Relaxed structures: FeI2

In a sheet of FeI2, every Fe atom was replaced by Mn, Co or Ge. Each began in the structure of FeI2, and the atoms and the in-plane lattice relaxed within its symmetry.

A sheet of FeI2, spin-polarized, relaxed in PBEsol (GPAW):
3
Lattice="3.9143 0 0 -1.9572 3.3899 0 0 0 16.2416" pbc="T T F"
I 1.957 1.13 6.511
Fe 0 0 8.121
I 0 2.26 9.731

A sheet of MnI2, spin-polarized, not the ground state, relaxed in PBEsol (GPAW):
3
Lattice="4.0699 0 0 -2.035 3.5247 0 0 0 16.3034" pbc="T T F"
I 2.035 1.175 6.51
Mn 0 0 8.152
I 0 2.35 9.793

A sheet of CoI2, held on the lattice of FeI2, spin-polarized, relaxed in PBEsol (GPAW):
3
Lattice="3.9142 0 0 -1.9571 3.3898 0 0 0 16.2416" pbc="T T F"
I 1.957 1.13 6.726
Co 0 0 8.121
I 0 2.26 9.515

A sheet of CoI2, held on the lattice of FeI2, spin-polarized, relaxed in r2SCAN (VASP) (doubtful):
3
Lattice="4.0286 0 0 -2.0143 3.4889 0 0 0 16.2416" pbc="T T F"
I 2.014 1.163 6.57
Co 0 0 8.121
I 0 2.326 9.672

A sheet of CoI2, held on the lattice of FeI2, spin-polarized, relaxed in PBE (SIESTA) (doubtful):
3
Lattice="4.0564 0 0 -2.0282 3.5129 0 0 0 16.2416" pbc="T T F"
I 2.028 1.171 6.568
Co 0 0 8.121
I 0 2.342 9.674
